Computed properties of IrWS (Pmn21)

This crystal was derived from IrSbS (Pmn21; itself made from CoSbS by substitution) by replacing Sb by P, then replacing P by W.

Structure relaxed by LDA in the program VASP. Relaxed separately: the machine-learned potential PET-MAD-S 1.6.

Computing times, on virtual CPUs of a shared server
Method | k-points | One run
LDA (VASP) | 10×8×6 | 3.5 min on 1 CPU
PET-MAD-S 1.6 | n/a | under 1 s on 1 CPU
One run is the wall time to compute the 6-atom cell from scratch, at fixed geometry with those k-points, plus any analysis of its bands, orbitals and charges, which differs between methods.

The cell's proportions changed by 40% as it relaxed. The density of states is a broadened average over interpolated bands, and can be 20% or more from the value at the Fermi level itself. The formation energy's elemental references include the S8 molecule.

The crystal is orthorhombic (Pmn21). Its primitive cell in JSON:
{"lattice_angstrom": [[3.6748, 0.0, 0.0], [0.0, 5.5834, 0.0], [0.0, 0.0, 4.9477]], "species": ["S", "S", "W", "W", "Ir", "Ir"], "fractional": [[0.5, 0.5327, 0.0677], [0.0, 0.4673, 0.5677], [0.0, 0.0507, 0.4775], [0.5, 0.9493, 0.9775], [0.0, 0.2451, 0.9625], [0.5, 0.7549, 0.4625]]}

Property | LDA | PET-MAD-S 1.6
Formation energy (eV/atom) | 0.054 | 0.029
Volume per atom (Å³) | 16.92 | 17.46
Bulk modulus (GPa) | n/a | 190
Density of states at E_F (states/eV per atom) | 0.98 | n/a

It has no band gap in LDA, and the states at the Fermi level are mainly W d and Ir d.

At 0 K, PET-MAD-S 1.6 finds no imaginary vibration in a supercell of 48 atoms. In LDA it is unstable against its elements.